Relaxed structures: Re2N

In Re2N, one N atom in 8 was replaced by C, O or F. All runs used one cell of 24 atoms, in which the atoms and the lattice relaxed.

C substituting for N in Re2N (P63/mmc), 1 in 8, relaxed in PBEsol (VASP):
{"group": "P-6m2", "cell": {"a": 5.673, "c": 9.776}, "sites": [["C", "1b", 0, 0, 0.5], ["N", "1e", "2/3", "1/3", 0], ["N", "3j", 0.1668, 0.3335, 0], ["N", "3k", 0.0005, 0.5002, 0.5], ["Re", "2g", 0, 0, 0.1445], ["Re", "2i", "2/3", "1/3", 0.3558], ["Re", "6n", 0.1657, 0.3314, 0.3567], ["Re", "6n", 0.5006, 0.0011, 0.1442]]}

O substituting for N in Re2N (P63/mmc), 1 in 8, relaxed in PBEsol (VASP):
{"group": "P3m1", "cell": {"a": 5.652, "c": 9.924}, "sites": [["N", "1c", "2/3", "1/3", 0.2443], ["N", "3d", 0.0013, 0.5006, 0.7607], ["N", "3d", 0.1669, 0.3339, 0.2546], ["O", "1a", 0, 0, 0.7145], ["Re", "1a", 0, 0, 0.1114], ["Re", "1a", 0, 0, 0.3952], ["Re", "1c", "2/3", "1/3", 0.6089], ["Re", "1c", "2/3", "1/3", 0.8967], ["Re", "3d", 0.0012, 0.5006, 0.1077], ["Re", "3d", 0.1616, 0.3233, 0.9023], ["Re", "3d", 0.1761, 0.3522, 0.602], ["Re", "3d", 0.5019, 0.0038, 0.3942]]}

F substituting for N in Re2N (P63/mmc), 1 in 8, relaxed in PBEsol (VASP):
{"group": "P3m1", "cell": {"a": 5.657, "c": 10.009}, "sites": [["F", "1a", 0, 0, 0.792], ["N", "1c", "2/3", "1/3", 0.257], ["N", "3d", 0.0011, 0.5005, 0.7371], ["N", "3d", 0.1663, 0.3326, 0.2452], ["Re", "1a", 0, 0, 0.1062], ["Re", "1a", 0, 0, 0.3906], ["Re", "1c", "2/3", "1/3", 0.603], ["Re", "1c", "2/3", "1/3", 0.8918], ["Re", "3d", 0.0019, 0.5009, 0.3922], ["Re", "3d", 0.1646, 0.3292, 0.5964], ["Re", "3d", 0.1823, 0.3645, 0.904], ["Re", "3d", 0.5026, 0.0053, 0.1098]]}
